Relaxed structures: In2AlP2As

Hydrostatic pressure was applied to In2AlP2As. The atoms and the lattice relaxed at each pressure.

In2AlP2As (I-4m2), relaxed in LDA (GPAW):
{"group": "I-4m2", "cell": {"a": 4.071, "c": 17.213}, "sites": [["Al", "2b", 0, 0, 0.5], ["As", "2d", 0, 0.5, 0.75], ["In", "4e", 0, 0, 0.1588], ["P", "4f", 0, 0.5, 0.0725]]}

In2AlP2As (I-4m2), relaxed in SG4 (VASP):
{"group": "I-4m2", "cell": {"a": 4.099, "c": 17.344}, "sites": [["Al", "2b", 0, 0, 0.5], ["As", "2d", 0, 0.5, 0.75], ["In", "4e", 0, 0, 0.1582], ["P", "4f", 0, 0.5, 0.0716]]}

In2AlP2As (I-4m2), at 1 GPa, relaxed in r2SCAN (VASP):
{"group": "I-4m2", "cell": {"a": 4.095, "c": 17.395}, "sites": [["Al", "2b", 0, 0, 0.5], ["As", "2d", 0, 0.5, 0.75], ["In", "4e", 0, 0, 0.1585], ["P", "4f", 0, 0.5, 0.0717]]}

In2AlP2As (I-4m2), at 1 GPa, relaxed in PBEsol (VASP):
{"group": "I-4m2", "cell": {"a": 4.089, "c": 17.301}, "sites": [["Al", "2b", 0, 0, 0.5], ["As", "2d", 0, 0.5, 0.75], ["In", "4e", 0, 0, 0.1584], ["P", "4f", 0, 0.5, 0.0719]]}

In2AlP2As (I-4m2), at 1 GPa, relaxed in SG4 (VASP):
{"group": "I-4m2", "cell": {"a": 4.082, "c": 17.255}, "sites": [["Al", "2b", 0, 0, 0.5], ["As", "2d", 0, 0.5, 0.75], ["In", "4e", 0, 0, 0.1582], ["P", "4f", 0, 0.5, 0.0716]]}

In2AlP2As (I-4m2), at 2 GPa, relaxed in r2SCAN (VASP):
{"group": "I-4m2", "cell": {"a": 4.078, "c": 17.316}, "sites": [["Al", "2b", 0, 0, 0.5], ["As", "2d", 0, 0.5, 0.75], ["In", "4e", 0, 0, 0.1585], ["P", "4f", 0, 0.5, 0.0717]]}

In2AlP2As (I-4m2), at 2 GPa, relaxed in PBEsol (VASP):
{"group": "I-4m2", "cell": {"a": 4.072, "c": 17.216}, "sites": [["Al", "2b", 0, 0, 0.5], ["As", "2d", 0, 0.5, 0.75], ["In", "4e", 0, 0, 0.1584], ["P", "4f", 0, 0.5, 0.0718]]}

In2AlP2As (I-4m2), at 2 GPa, relaxed in SG4 (VASP):
{"group": "I-4m2", "cell": {"a": 4.065, "c": 17.17}, "sites": [["Al", "2b", 0, 0, 0.5], ["As", "2d", 0, 0.5, 0.75], ["In", "4e", 0, 0, 0.1581], ["P", "4f", 0, 0.5, 0.0715]]}

In2AlP2As (I-4m2), at 3 GPa, relaxed in r2SCAN (VASP):
{"group": "I-4m2", "cell": {"a": 4.062, "c": 17.241}, "sites": [["Al", "2b", 0, 0, 0.5], ["As", "2d", 0, 0.5, 0.75], ["In", "4e", 0, 0, 0.1584], ["P", "4f", 0, 0.5, 0.0716]]}

In2AlP2As (I-4m2), at 3 GPa, relaxed in PBEsol (VASP):
{"group": "I-4m2", "cell": {"a": 4.056, "c": 17.136}, "sites": [["Al", "2b", 0, 0, 0.5], ["As", "2d", 0, 0.5, 0.75], ["In", "4e", 0, 0, 0.1583], ["P", "4f", 0, 0.5, 0.0717]]}

In2AlP2As (I-4m2), at 3 GPa, relaxed in LDA (GPAW):
{"group": "I-4m2", "cell": {"a": 4.023, "c": 16.976}, "sites": [["Al", "2b", 0, 0, 0.5], ["As", "2d", 0, 0.5, 0.75], ["In", "4e", 0, 0, 0.1587], ["P", "4f", 0, 0.5, 0.0722]]}

In2AlP2As (I-4m2), at 3 GPa, relaxed in SG4 (VASP):
{"group": "I-4m2", "cell": {"a": 4.05, "c": 17.089}, "sites": [["Al", "2b", 0, 0, 0.5], ["As", "2d", 0, 0.5, 0.75], ["In", "4e", 0, 0, 0.158], ["P", "4f", 0, 0.5, 0.0714]]}
